Relaxed structures from a DFT study of Zn on W's site in WS2 (P63/mmc)

They can include metastable forms and reference structures, such as a clean host or a free molecule. Learned potentials proposed many of the starting structures, and made any amorphous part.

A periodic cell (S36W17Zn, charge -2), relaxed in r2SCAN+rVV10:
54
Lattice="9.5115 0 0 4.7557 8.2372 0 0 0 12.4942" pbc="T T T"
S 7.96 6.421 1.524
S 11.082 6.404 1.537
S 1.65 0.854 1.559
S 4.746 0.916 1.551
S 7.857 0.87 1.566
S 3.176 3.67 1.566
S 6.363 3.661 1.569
S 9.497 3.747 1.565
S 4.763 6.437 1.574
W 3.2 1.835 3.115
W 6.284 1.821 3.118
Zn 9.521 1.849 3.134
W 4.767 4.587 3.117
W 11.11 4.616 3.117
W 7.923 4.656 3.117
W 6.417 7.274 3.115
W 9.507 7.314 3.116
W 12.626 7.27 3.117
S 1.652 0.851 4.672
S 4.744 0.914 4.682
S 7.849 0.863 4.677
S 3.175 3.669 4.666
S 6.363 3.661 4.664
S 9.498 3.751 4.676
S 4.765 6.437 4.659
S 7.958 6.423 4.708
S 11.082 6.402 4.697
S 3.168 1.829 7.807
S 6.341 1.828 7.806
S 9.51 1.83 7.807
S 4.755 4.576 7.81
S 7.926 4.575 7.807
S 11.094 4.574 7.806
S 6.339 7.322 7.808
S 9.511 7.323 7.81
S 12.68 7.323 7.806
W 1.59 0.919 9.37
W 4.759 0.922 9.37
W 7.93 0.918 9.369
W 3.173 3.664 9.37
W 6.346 3.663 9.37
W 9.516 3.666 9.369
W 4.759 6.412 9.37
W 7.929 6.41 9.37
W 11.103 6.409 9.369
S 3.167 1.828 10.933
S 6.341 1.827 10.933
S 9.51 1.829 10.931
S 4.755 4.575 10.93
S 7.925 4.574 10.931
S 11.095 4.574 10.932
S 6.34 7.322 10.932
S 9.512 7.321 10.93
S 12.68 7.323 10.933

A periodic cell (S36W17Zn, charge -2, atomic moments summing to 1.7 μB), relaxed in r2SCAN+rVV10:
54
Lattice="9.5115 0 0 4.7557 8.2372 0 0 0 12.4942" pbc="T T T"
S 4.771 0.899 1.523
S 7.945 6.423 1.53
S 11.089 6.435 1.526
S 1.657 0.865 1.557
S 7.896 0.898 1.578
S 3.136 3.643 1.586
S 6.35 3.662 1.574
S 9.504 3.762 1.552
S 4.76 6.409 1.572
W 3.236 1.774 3.119
W 6.279 1.811 3.118
Zn 9.557 1.874 3.131
W 4.743 4.567 3.118
W 7.902 4.65 3.118
W 11.081 4.662 3.117
W 6.383 7.262 3.119
W 9.515 7.328 3.118
W 12.642 7.274 3.12
S 1.66 0.863 4.682
S 4.772 0.898 4.714
S 7.892 0.892 4.665
S 3.135 3.644 4.65
S 6.35 3.662 4.661
S 9.503 3.764 4.688
S 4.76 6.408 4.666
S 7.945 6.423 4.707
S 11.088 6.433 4.71
S 3.168 1.828 7.806
S 6.34 1.827 7.805
S 9.51 1.83 7.806
S 4.753 4.575 7.808
S 7.925 4.574 7.806
S 11.093 4.574 7.805
S 6.338 7.322 7.807
S 9.51 7.323 7.809
S 12.68 7.324 7.804
W 1.589 0.918 9.368
W 4.76 0.921 9.369
W 7.93 0.919 9.368
W 3.173 3.663 9.368
W 6.345 3.662 9.368
W 9.515 3.665 9.368
W 4.758 6.411 9.368
W 7.928 6.409 9.368
W 11.102 6.41 9.367
S 3.167 1.827 10.932
S 6.342 1.827 10.932
S 9.51 1.829 10.93
S 4.754 4.574 10.929
S 7.924 4.573 10.929
S 11.094 4.574 10.93
S 6.338 7.322 10.93
S 9.511 7.319 10.928
S 12.68 7.323 10.931

A periodic cell (S36W17Zn), relaxed in r2SCAN+rVV10:
54
Lattice="9.5115 0 0 4.7557 8.2372 0 0 0 12.4942" pbc="T T T"
S 1.689 0.817 1.537
S 9.477 3.807 1.544
S 7.951 6.423 1.494
S 4.781 0.907 1.552
S 7.938 0.921 1.588
S 3.108 3.628 1.588
S 6.34 3.66 1.566
S 4.751 6.401 1.562
S 11.1 6.438 1.55
W 3.198 1.749 3.117
W 6.315 1.829 3.119
Zn 9.613 1.893 3.141
W 4.728 4.558 3.117
W 11.039 4.645 3.117
W 7.859 4.684 3.122
W 6.394 7.21 3.115
W 9.509 7.324 3.118
W 12.672 7.297 3.12
S 3.108 3.627 4.647
S 1.688 0.815 4.696
S 4.779 0.906 4.685
S 7.926 0.913 4.663
S 6.336 3.661 4.673
S 9.478 3.817 4.705
S 4.753 6.4 4.673
S 7.949 6.427 4.742
S 11.099 6.436 4.685
S 3.168 1.827 7.809
S 6.338 1.828 7.809
S 9.51 1.829 7.808
S 4.75 4.573 7.81
S 7.922 4.574 7.809
S 11.093 4.574 7.807
S 6.337 7.32 7.811
S 9.51 7.323 7.811
S 12.679 7.322 7.808
W 1.589 0.918 9.368
W 4.759 0.92 9.368
W 7.931 0.92 9.367
W 3.171 3.663 9.367
W 6.343 3.663 9.368
W 9.514 3.665 9.366
W 4.757 6.41 9.367
W 7.929 6.41 9.367
W 11.101 6.41 9.367
S 3.167 1.827 10.928
S 6.34 1.828 10.927
S 9.509 1.83 10.926
S 4.75 4.572 10.925
S 7.923 4.574 10.923
S 11.093 4.575 10.926
S 6.337 7.32 10.926
S 9.511 7.32 10.924
S 12.678 7.321 10.926

A periodic cell (S36W17Zn, atomic moments summing to 1.7 μB), relaxed in r2SCAN+rVV10:
54
Lattice="9.5115 0 0 4.7557 8.2372 0 0 0 12.4942" pbc="T T T"
S 1.658 0.846 1.544
S 7.949 6.422 1.532
S 11.091 6.417 1.549
S 4.765 0.915 1.558
S 7.884 0.883 1.558
S 3.155 3.655 1.575
S 6.357 3.655 1.574
S 9.49 3.763 1.552
S 4.758 6.419 1.568
W 3.19 1.801 3.115
W 6.309 1.812 3.126
Zn 9.553 1.86 3.138
W 4.753 4.573 3.118
W 7.921 4.644 3.122
W 11.08 4.618 3.12
W 6.393 7.279 3.115
W 9.514 7.325 3.118
W 12.646 7.296 3.114
S 1.654 0.845 4.689
S 4.756 0.913 4.681
S 7.872 0.882 4.691
S 3.155 3.655 4.661
S 6.355 3.659 4.67
S 9.492 3.775 4.697
S 4.757 6.421 4.664
S 7.948 6.425 4.705
S 11.094 6.421 4.687
S 3.169 1.828 7.81
S 6.339 1.827 7.809
S 9.51 1.828 7.808
S 4.753 4.575 7.811
S 7.925 4.574 7.809
S 11.094 4.574 7.808
S 6.339 7.321 7.81
S 9.509 7.322 7.811
S 12.68 7.322 7.808
W 1.589 0.919 9.368
W 4.76 0.921 9.369
W 7.931 0.919 9.367
W 3.173 3.664 9.367
W 6.346 3.663 9.367
W 9.515 3.665 9.366
W 4.759 6.412 9.368
W 7.929 6.41 9.367
W 11.102 6.41 9.366
S 3.167 1.829 10.927
S 6.34 1.829 10.927
S 9.509 1.83 10.925
S 4.753 4.574 10.924
S 7.925 4.574 10.924
S 11.094 4.576 10.925
S 6.339 7.322 10.926
S 9.511 7.32 10.924
S 12.678 7.322 10.926

A periodic cell (S36W17Zn, charge +2), relaxed in r2SCAN+rVV10:
54
Lattice="9.5115 0 0 4.7557 8.2372 0 0 0 12.4942" pbc="T T T"
S 7.671 0.757 1.364
S 1.743 0.78 1.545
S 4.723 0.899 1.616
S 6.35 3.672 1.636
S 9.483 3.808 1.627
S 4.768 6.383 1.609
S 7.96 6.397 1.596
S 11.052 6.364 1.618
S 3.101 3.624 1.705
Zn 9.41 1.708 2.476
W 6.31 1.807 3.133
W 12.645 7.298 3.102
W 3.203 1.758 3.239
W 4.746 4.566 3.192
W 7.897 4.672 3.236
W 6.405 7.247 3.179
W 9.515 7.327 3.197
W 11.053 4.638 3.268
S 8.105 1.024 4.473
S 1.638 0.884 4.71
S 6.355 3.635 4.735
S 4.742 6.441 4.706
S 4.824 0.918 4.755
S 3.151 3.65 4.765
S 9.496 3.805 4.797
S 7.934 6.449 4.816
S 11.138 6.49 4.758
S 3.17 1.826 7.769
S 6.346 1.825 7.769
S 9.513 1.83 7.775
S 4.757 4.577 7.765
S 7.932 4.576 7.768
S 11.091 4.574 7.768
S 6.343 7.326 7.769
S 9.511 7.323 7.772
S 12.684 7.328 7.766
W 1.592 0.921 9.327
W 4.762 0.922 9.322
W 7.935 0.922 9.327
W 3.177 3.666 9.316
W 6.349 3.668 9.313
W 9.518 3.668 9.324
W 4.764 6.414 9.317
W 7.931 6.412 9.32
W 11.104 6.413 9.317
S 3.172 1.834 10.88
S 6.339 1.838 10.874
S 9.512 1.833 10.887
S 4.755 4.576 10.873
S 7.923 4.578 10.878
S 11.101 4.578 10.877
S 6.342 7.32 10.879
S 9.513 7.321 10.878
S 12.683 7.318 10.872

A periodic cell (S36W17Zn, charge -1, atomic moments summing to 0.8 μB), relaxed in r2SCAN+rVV10:
54
Lattice="9.5115 0 0 4.7557 8.2372 0 0 0 12.4942" pbc="T T T"
S 4.763 0.907 1.547
S 7.952 6.425 1.514
S 11.088 6.424 1.543
S 1.668 0.84 1.552
S 7.889 0.891 1.575
S 3.143 3.648 1.58
S 6.355 3.658 1.571
S 9.49 3.78 1.554
S 4.758 6.417 1.568
W 3.207 1.787 3.118
W 6.296 1.817 3.119
Zn 9.565 1.877 3.131
W 4.751 4.572 3.118
W 11.077 4.638 3.119
W 7.897 4.668 3.12
W 6.399 7.248 3.116
W 9.508 7.322 3.118
W 12.649 7.281 3.119
S 1.669 0.839 4.684
S 4.763 0.906 4.69
S 7.885 0.886 4.668
S 3.143 3.647 4.656
S 6.354 3.658 4.667
S 9.49 3.785 4.69
S 4.759 6.417 4.667
S 7.951 6.426 4.722
S 11.089 6.423 4.694
S 3.168 1.828 7.808
S 6.339 1.828 7.807
S 9.51 1.829 7.807
S 4.752 4.574 7.81
S 7.924 4.574 7.808
S 11.094 4.574 7.807
S 6.338 7.321 7.809
S 9.51 7.323 7.81
S 12.679 7.322 7.807
W 1.589 0.918 9.368
W 4.759 0.921 9.369
W 7.93 0.919 9.368
W 3.172 3.663 9.368
W 6.345 3.663 9.368
W 9.515 3.665 9.367
W 4.758 6.411 9.368
W 7.929 6.41 9.368
W 11.102 6.409 9.367
S 3.167 1.828 10.93
S 6.34 1.827 10.929
S 9.51 1.829 10.928
S 4.753 4.574 10.927
S 7.924 4.574 10.926
S 11.094 4.574 10.928
S 6.338 7.321 10.928
S 9.512 7.32 10.927
S 12.679 7.322 10.929

A periodic cell (S36W17Zn, charge -1, atomic moments summing to 2.5 μB), relaxed in r2SCAN+rVV10:
54
Lattice="9.5115 0 0 4.7557 8.2372 0 0 0 12.4942" pbc="T T T"
S 1.647 0.862 1.544
S 4.768 0.908 1.543
S 9.497 3.751 1.544
S 7.942 6.42 1.542
S 11.093 6.424 1.542
S 7.896 0.895 1.56
S 3.15 3.652 1.576
S 6.35 3.66 1.574
S 4.758 6.413 1.573
W 3.207 1.793 3.117
W 6.3 1.809 3.12
Zn 9.554 1.868 3.13
W 4.745 4.568 3.118
W 7.922 4.631 3.119
W 11.082 4.629 3.119
W 6.383 7.29 3.117
W 9.516 7.327 3.118
W 12.643 7.296 3.117
S 1.648 0.86 4.693
S 4.765 0.907 4.694
S 7.89 0.893 4.683
S 3.151 3.651 4.66
S 6.349 3.661 4.663
S 9.498 3.756 4.698
S 4.758 6.413 4.663
S 7.942 6.421 4.694
S 11.094 6.425 4.694
S 3.169 1.828 7.809
S 6.34 1.827 7.808
S 9.51 1.829 7.808
S 4.753 4.575 7.809
S 7.925 4.574 7.808
S 11.094 4.574 7.807
S 6.338 7.321 7.809
S 9.509 7.321 7.81
S 12.681 7.322 7.807
W 1.589 0.919 9.368
W 4.76 0.92 9.369
W 7.931 0.919 9.368
W 3.174 3.664 9.368
W 6.345 3.663 9.368
W 9.515 3.665 9.368
W 4.759 6.411 9.369
W 7.928 6.41 9.368
W 11.102 6.41 9.367
S 3.167 1.828 10.929
S 6.341 1.828 10.929
S 9.51 1.829 10.928
S 4.754 4.574 10.927
S 7.924 4.574 10.928
S 11.094 4.575 10.927
S 6.339 7.322 10.929
S 9.51 7.32 10.926
S 12.679 7.322 10.929

A periodic cell (S36W17Zn, charge +1, atomic moments summing to 0.9 μB), relaxed in r2SCAN+rVV10:
54
Lattice="9.5115 0 0 4.7557 8.2372 0 0 0 12.4942" pbc="T T T"
S 1.676 0.831 1.536
S 9.482 3.789 1.543
S 7.95 6.424 1.503
S 11.097 6.43 1.547
S 4.78 0.91 1.553
S 7.923 0.907 1.571
S 3.119 3.631 1.586
S 6.347 3.654 1.574
S 4.755 6.405 1.565
W 3.197 1.755 3.116
W 6.316 1.813 3.129
Zn 9.591 1.884 3.135
W 4.737 4.562 3.118
W 11.044 4.642 3.118
W 7.883 4.68 3.123
W 6.401 7.232 3.113
W 9.515 7.328 3.118
W 12.658 7.304 3.111
S 3.116 3.635 4.649
S 1.669 0.83 4.694
S 4.77 0.909 4.688
S 7.911 0.907 4.676
S 6.345 3.66 4.671
S 9.484 3.799 4.705
S 4.752 6.408 4.665
S 7.948 6.428 4.732
S 11.101 6.434 4.686
S 3.17 1.827 7.811
S 6.339 1.826 7.811
S 9.511 1.828 7.809
S 4.752 4.573 7.811
S 7.924 4.574 7.81
S 11.094 4.574 7.809
S 6.338 7.319 7.812
S 9.509 7.322 7.812
S 12.681 7.322 7.81
W 1.588 0.918 9.369
W 4.759 0.92 9.37
W 7.931 0.919 9.368
W 3.172 3.663 9.368
W 6.344 3.663 9.367
W 9.514 3.665 9.366
W 4.758 6.41 9.369
W 7.928 6.409 9.368
W 11.101 6.41 9.366
S 3.167 1.828 10.927
S 6.341 1.829 10.926
S 9.509 1.831 10.926
S 4.751 4.574 10.925
S 7.923 4.575 10.923
S 11.094 4.577 10.924
S 6.338 7.321 10.925
S 9.511 7.319 10.924
S 12.677 7.322 10.925

A periodic cell (S36W17Zn, charge -4), relaxed in r2SCAN+rVV10:
54
Lattice="9.5115 0 0 4.7557 8.2372 0 0 0 12.4942" pbc="T T T"
S 4.762 0.899 1.506
S 9.506 3.743 1.548
S 7.941 6.422 1.536
S 11.088 6.429 1.513
S 1.631 0.878 1.57
S 7.877 0.885 1.557
S 3.151 3.647 1.572
S 6.346 3.663 1.562
S 4.764 6.409 1.574
W 3.242 1.787 3.117
W 6.258 1.81 3.107
Zn 9.513 1.857 3.106
W 4.748 4.567 3.112
W 7.917 4.636 3.105
W 11.094 4.654 3.108
W 6.387 7.277 3.121
W 9.516 7.326 3.113
W 12.629 7.256 3.116
S 1.645 0.87 4.674
S 4.771 0.898 4.718
S 7.885 0.882 4.66
S 3.149 3.651 4.654
S 6.353 3.662 4.65
S 9.505 3.728 4.662
S 4.76 6.403 4.664
S 7.946 6.415 4.689
S 11.086 6.422 4.712
S 3.172 1.828 7.786
S 6.342 1.819 7.78
S 9.514 1.832 7.787
S 4.761 4.576 7.783
S 7.922 4.573 7.789
S 11.096 4.574 7.787
S 6.335 7.317 7.787
S 9.514 7.322 7.785
S 12.677 7.327 7.778
W 1.593 0.914 9.35
W 4.762 0.916 9.353
W 7.93 0.919 9.353
W 6.343 3.649 9.353
W 3.179 3.665 9.353
W 9.515 3.668 9.355
W 4.751 6.412 9.353
W 7.929 6.412 9.353
W 11.101 6.41 9.353
S 3.169 1.828 10.921
S 6.343 1.82 10.93
S 9.515 1.83 10.917
S 4.761 4.577 10.923
S 7.919 4.573 10.916
S 11.096 4.576 10.919
S 6.336 7.321 10.919
S 9.514 7.322 10.922
S 12.677 7.327 10.923

A periodic cell (S36W17Zn, charge -3, atomic moments summing to 0.8 μB), relaxed in r2SCAN+rVV10:
54
Lattice="9.5115 0 0 4.7557 8.2372 0 0 0 12.4942" pbc="T T T"
S 4.754 0.909 1.532
S 7.953 6.422 1.532
S 11.085 6.414 1.53
S 1.643 0.866 1.562
S 7.875 0.885 1.571
S 3.166 3.662 1.571
S 6.355 3.665 1.571
S 9.5 3.741 1.559
S 4.763 6.426 1.578
W 3.221 1.816 3.118
W 6.271 1.817 3.117
Zn 9.536 1.859 3.131
W 4.757 4.579 3.118
W 7.919 4.649 3.116
W 11.105 4.631 3.117
W 6.405 7.277 3.12
W 9.51 7.32 3.118
W 12.626 7.267 3.12
S 1.648 0.862 4.678
S 4.755 0.908 4.703
S 7.87 0.878 4.672
S 3.165 3.662 4.665
S 6.357 3.664 4.661
S 9.5 3.741 4.679
S 4.764 6.423 4.663
S 7.953 6.421 4.703
S 11.084 6.411 4.706
S 3.169 1.829 7.803
S 6.341 1.826 7.802
S 9.51 1.831 7.804
S 4.755 4.577 7.804
S 7.925 4.574 7.805
S 11.094 4.574 7.803
S 6.338 7.321 7.805
S 9.511 7.323 7.805
S 12.679 7.325 7.8
W 1.59 0.918 9.367
W 4.76 0.921 9.369
W 7.929 0.918 9.368
W 3.174 3.663 9.368
W 6.345 3.66 9.368
W 9.515 3.666 9.369
W 4.757 6.412 9.369
W 7.928 6.41 9.369
W 11.103 6.409 9.368
S 3.167 1.828 10.935
S 6.342 1.825 10.937
S 9.511 1.829 10.932
S 4.756 4.575 10.932
S 7.923 4.573 10.931
S 11.095 4.575 10.933
S 6.339 7.323 10.933
S 9.512 7.321 10.932
S 12.679 7.325 10.935

A periodic cell (S36W17Zn, charge +1, atomic moments summing to 0.9 μB), relaxed in r2SCAN+rVV10:
54
Lattice="9.5115 0 0 4.7557 8.2372 0 0 0 12.4942" pbc="T T T"
S 1.71 0.831 1.534
S 4.854 0.894 1.529
S 3.182 3.618 1.537
S 9.539 3.779 1.509
S 7.993 6.415 1.469
S 11.167 6.44 1.521
S 6.402 3.625 1.553
S 4.798 6.398 1.552
S 8.059 0.944 1.658
W 3.246 1.736 3.064
W 6.365 1.792 3.134
W 4.787 4.543 3.09
W 11.092 4.623 3.052
W 7.937 4.665 3.083
W 6.448 7.214 3.092
W 9.563 7.309 3.088
W 12.708 7.283 3.124
Zn 9.584 1.812 3.381
S 3.153 3.611 4.598
S 6.396 3.649 4.648
S 1.744 0.79 4.694
S 4.793 0.886 4.662
S 9.527 3.789 4.674
S 4.804 6.375 4.654
S 8.001 6.405 4.699
S 11.131 6.387 4.659
S 7.865 0.83 4.766
S 3.17 1.818 7.821
S 6.336 1.817 7.82
S 9.511 1.817 7.814
S 4.751 4.562 7.822
S 7.922 4.564 7.818
S 11.095 4.563 7.817
S 6.337 7.305 7.821
S 9.508 7.311 7.821
S 12.681 7.307 7.82
W 1.588 0.907 9.376
W 4.758 0.909 9.38
W 7.93 0.908 9.374
W 3.171 3.652 9.38
W 6.343 3.652 9.378
W 9.514 3.654 9.373
W 4.757 6.399 9.381
W 7.928 6.398 9.378
W 11.1 6.399 9.376
S 3.164 1.815 10.937
S 6.342 1.817 10.935
S 9.509 1.819 10.931
S 4.751 4.562 10.935
S 7.925 4.563 10.932
S 11.09 4.565 10.933
S 6.338 7.311 10.935
S 9.51 7.308 10.932
S 12.677 7.314 10.934

A periodic cell (S36W17Zn, charge +1, atomic moments summing to 0.9 μB), relaxed in r2SCAN+rVV10:
54
Lattice="9.5115 0 0 4.7557 8.2372 0 0 0 12.4942" pbc="T T T"
S 7.684 0.768 1.365
S 1.739 0.784 1.543
S 4.723 0.902 1.609
S 6.348 3.672 1.621
S 9.479 3.825 1.603
S 4.765 6.376 1.597
S 7.957 6.409 1.577
S 11.059 6.373 1.61
S 3.096 3.622 1.694
Zn 9.415 1.726 2.492
W 6.313 1.809 3.117
W 12.658 7.295 3.098
W 3.199 1.754 3.231
W 4.742 4.559 3.182
W 7.895 4.682 3.21
W 6.398 7.236 3.166
W 9.511 7.326 3.185
W 11.046 4.639 3.251
S 8.109 1.023 4.465
S 1.643 0.871 4.706
S 4.826 0.916 4.742
S 6.36 3.635 4.719
S 4.743 6.43 4.702
S 11.137 6.486 4.744
S 3.143 3.644 4.754
S 9.496 3.805 4.775
S 7.936 6.444 4.805
S 3.17 1.826 7.776
S 6.346 1.826 7.775
S 9.513 1.831 7.783
S 4.756 4.575 7.772
S 7.931 4.576 7.775
S 11.093 4.575 7.774
S 6.343 7.327 7.777
S 9.513 7.325 7.778
S 12.684 7.328 7.774
W 1.591 0.921 9.339
W 4.762 0.922 9.333
W 7.934 0.921 9.339
W 3.176 3.665 9.328
W 6.347 3.666 9.326
W 9.517 3.667 9.335
W 4.763 6.411 9.328
W 7.932 6.412 9.331
W 11.104 6.412 9.329
S 3.173 1.834 10.893
S 6.339 1.837 10.889
S 9.513 1.833 10.9
S 4.755 4.575 10.887
S 7.923 4.578 10.89
S 11.101 4.578 10.891
S 6.341 7.318 10.891
S 9.514 7.321 10.891
S 12.684 7.316 10.887

A periodic cell (S36W17Zn), relaxed in r2SCAN+rVV10:
54
Lattice="9.5115 0 0 4.7557 8.2372 0 0 0 12.4942" pbc="T T T"
S 7.729 0.795 1.376
S 7.953 6.423 1.533
S 1.722 0.79 1.55
S 4.726 0.904 1.584
S 6.329 3.672 1.584
S 9.474 3.843 1.559
S 4.76 6.378 1.577
S 11.069 6.389 1.583
S 3.085 3.613 1.67
Zn 9.446 1.79 2.573
W 6.315 1.823 3.086
W 6.403 7.21 3.149
W 12.67 7.293 3.083
W 3.2 1.74 3.21
W 4.731 4.557 3.156
W 11.034 4.648 3.212
W 7.869 4.691 3.156
W 9.507 7.322 3.156
S 8.107 1.014 4.455
S 1.68 0.836 4.712
S 4.834 0.909 4.714
S 3.128 3.636 4.723
S 6.354 3.636 4.686
S 9.492 3.803 4.726
S 4.741 6.421 4.684
S 11.132 6.481 4.713
S 7.947 6.426 4.785
S 3.17 1.826 7.794
S 6.346 1.827 7.794
S 9.513 1.83 7.799
S 4.754 4.574 7.792
S 7.929 4.574 7.795
S 11.095 4.576 7.792
S 6.341 7.325 7.797
S 9.515 7.324 7.796
S 12.683 7.327 7.793
W 1.59 0.919 9.358
W 4.761 0.921 9.354
W 7.933 0.92 9.36
W 3.174 3.663 9.351
W 6.345 3.664 9.351
W 9.517 3.665 9.357
W 4.76 6.409 9.35
W 7.931 6.411 9.353
W 11.104 6.41 9.352
S 3.173 1.832 10.915
S 6.339 1.834 10.912
S 9.513 1.831 10.922
S 4.754 4.573 10.912
S 7.923 4.577 10.911
S 11.1 4.577 10.914
S 6.34 7.318 10.913
S 9.515 7.321 10.913
S 12.685 7.316 10.911

A periodic cell (S76W37Zn, charge -2), relaxed in r2SCAN+rVV10:
114
Lattice="-11.0967 -8.2372 0 -12.6819 5.4914 0 -6.341 0 -12.4942" pbc="T T T"
S -15.761 -7.371 -10.931
S -23.744 -4.581 -10.938
S -20.572 -4.588 -10.918
S -14.291 -4.59 -10.92
S -17.436 -4.459 -10.931
S -9.553 -1.858 -10.94
S -25.315 -1.848 -10.941
S -22.17 -1.831 -10.936
S -19.024 -1.77 -10.941
S -15.849 -1.777 -10.941
S -12.702 -1.846 -10.938
S -23.79 0.904 -10.936
S -20.611 0.939 -10.936
S -14.263 0.921 -10.94
S -11.133 0.896 -10.94
S -8.012 0.863 -10.927
S -17.439 0.951 -10.939
S -15.807 3.644 -10.943
S -19.022 3.696 -10.919
Zn -17.423 -6.383 -9.36
W -14.204 -6.439 -9.374
W -25.324 -3.675 -9.374
W -22.165 -3.664 -9.374
W -12.698 -3.674 -9.374
W -19.017 -3.579 -9.373
W -15.85 -3.585 -9.373
W -23.756 -0.926 -9.374
W -20.603 -0.885 -9.374
W -17.436 -0.868 -9.374
W -14.267 -0.899 -9.374
W -11.129 -0.933 -9.373
W -7.988 -0.949 -9.373
W -22.215 1.823 -9.374
W -15.837 1.835 -9.374
W -12.685 1.826 -9.373
W -9.565 1.796 -9.373
W -19.024 1.859 -9.374
W -17.374 4.544 -9.374
S -15.759 -7.372 -7.814
S -20.573 -4.587 -7.828
S -14.291 -4.59 -7.827
S -11.108 -4.588 -7.812
S -17.436 -4.455 -7.811
S -9.553 -1.858 -7.806
S -25.315 -1.848 -7.807
S -22.17 -1.831 -7.812
S -19.024 -1.77 -7.806
S -15.849 -1.777 -7.806
S -12.702 -1.847 -7.809
S -20.611 0.939 -7.812
S -14.264 0.921 -7.808
S -11.134 0.895 -7.806
S -8.016 0.861 -7.813
S -17.439 0.951 -7.808
S -15.807 3.644 -7.805
S -19.021 3.696 -7.828
S -12.648 3.656 -7.809
S -17.437 -6.406 -4.694
S -14.264 -6.407 -4.689
S -11.096 -6.406 -4.682
S -22.193 -3.659 -4.685
S -19.023 -3.66 -4.69
S -15.851 -3.661 -4.69
S -12.68 -3.662 -4.685
S -9.512 -3.662 -4.684
S -20.61 -0.915 -4.685
S -17.438 -0.916 -4.688
S -14.266 -0.915 -4.686
S -11.095 -0.915 -4.687
S -7.926 -0.916 -4.69
S -4.754 -0.915 -4.69
S -19.024 1.831 -4.687
S -15.852 1.831 -4.687
S -12.681 1.832 -4.686
S -9.512 1.831 -4.691
S -14.267 4.579 -4.686
W -12.682 -7.321 -3.121
W -20.608 -4.576 -3.125
W -17.437 -4.575 -3.13
W -14.266 -4.577 -3.125
W -11.096 -4.576 -3.12
W -7.927 -4.576 -3.123
W -22.193 -1.83 -3.12
W -19.023 -1.83 -3.125
W -15.852 -1.831 -3.126
W -12.681 -1.831 -3.124
W -9.51 -1.831 -3.125
W -6.34 -1.829 -3.126
W -17.437 0.915 -3.126
W -14.266 0.916 -3.125
W -11.095 0.916 -3.126
W -7.926 0.916 -3.13
W -4.754 0.916 -3.129
W -15.852 3.662 -3.125
W -12.681 3.663 -3.124
S -14.269 -6.407 -1.561
S -11.097 -6.406 -1.556
S -22.192 -3.661 -1.56
S -19.022 -3.661 -1.564
S -15.852 -3.662 -1.565
S -12.683 -3.66 -1.56
S -9.511 -3.66 -1.559
S -6.341 -3.66 -1.563
S -20.607 -0.915 -1.559
S -17.437 -0.915 -1.565
S -14.267 -0.915 -1.564
S -11.096 -0.915 -1.563
S -7.925 -0.913 -1.566
S -4.755 -0.913 -1.564
S -15.852 1.831 -1.564
S -12.681 1.832 -1.563
S -9.509 1.83 -1.566
S -6.34 1.831 -1.568
S -14.268 4.577 -1.56
